Relaxed structures: Sn3GeSi2N8

In Sn3GeSi2N8, one Si atom in 4 (site 1 of 2) was replaced by B or Sb. All runs used one cell of 28 atoms, in which the atoms and the lattice relaxed.

Sn3GeSi2N8 (Pm), relaxed in LDA (VASP):
{"group": "Pm", "cell": {"a": 8.05, "b": 3.153, "c": 8.274, "beta": 118.53}, "sites": [["Ge", "1b", 0.3853, 0.5, 0.2165], ["N", "1a", 0.0126, 0, 0.7096], ["N", "1a", 0.2968, 0, 0.2653], ["N", "1a", 0.3585, 0, 0.7006], ["N", "1a", 0.7251, 0, 0.9932], ["N", "1b", 0.0041, 0.5, 0.3752], ["N", "1b", 0.321, 0.5, 0.967], ["N", "1b", 0.6414, 0.5, 0.3226], ["N", "1b", 0.6428, 0.5, 0.6844], ["Si", "1a", 0.2549, 0, 0.8416], ["Si", "1a", 0.5948, 0, 0.7575], ["Sn", "1a", 0.1746, 0, 0.43], ["Sn", "1b", 0.7443, 0.5, 0.145], ["Sn", "1b", 0.8437, 0.5, 0.5914]]}

B substituting for Si (site 1 of 2) in Sn3GeSi2N8 (Pm), 1 in 4, relaxed in LDA (VASP):
28
Lattice="-0.0179 -6.3977 0.0686 8.2381 0.022 0.0597 -4.059 3.1114 6.9647" pbc="T T T"
N 5.832 -0.011 0.331
N 5.812 -3.205 0.36
Ge 5.692 -4.794 1.32
Ge 5.681 -1.608 1.268
Sn 2.277 -1.698 1.517
Sn 2.305 -4.928 1.847
N 1.181 -3.271 2.114
N 1.178 -0.143 2.214
N 4.173 -1.516 2.287
N 4.252 -4.687 2.428
N -1.141 -4.853 2.488
N -1.195 -1.667 2.484
Si -0.36 -3.257 2.891
Si -0.402 -0.073 2.88
Sn 4.645 -1.567 4.266
Sn 4.55 1.588 4.337
N 2.545 1.504 4.536
N -0.16 -3.232 4.599
N -0.31 0.007 4.612
N 2.66 -1.62 4.716
N -2.889 -3.203 5.12
N -2.767 0.007 5.097
Sn 1.707 -3.236 5.336
Sn 1.571 -0.068 5.309
B -1.403 0.365 5.478
Si -1.337 -3.322 5.86
N -1.237 1.452 6.484
N -1.149 -2.01 6.906

Sb substituting for Si (site 1 of 2) in Sn3GeSi2N8 (Pm), 1 in 4, relaxed in LDA (VASP):
28
Lattice="0 -6.4813 0 8.3458 0 0.1468 -4.0475 3.2406 7.0263" pbc="T T T"
N 5.985 -3.241 0.301
N 6.06 0 0.318
Ge 5.879 -4.865 1.265
Ge 5.879 -1.616 1.265
Sn 2.372 -4.884 1.948
Sn 2.372 -1.597 1.948
N 1.184 -3.241 2.125
N 1.185 0 2.189
N 4.38 -4.849 2.303
N 4.38 -1.633 2.303
N -1.159 -4.862 2.494
N -1.159 -1.62 2.494
Si -0.359 -3.241 2.923
Si -0.358 0 2.908
Sn 4.726 -1.646 4.267
Sn 4.726 1.646 4.267
N 2.656 -1.656 4.447
N 2.656 1.656 4.447
N -0.064 0 4.61
N -0.185 -3.241 4.653
N -2.913 -3.241 5.076
Sn 1.737 -3.241 5.323
Sn 1.86 0 5.285
N 5.256 0 5.261
Si -1.398 -3.241 5.898
Sb -1.362 0 6.113
N -1.254 -1.862 6.923
N -1.254 1.862 6.923
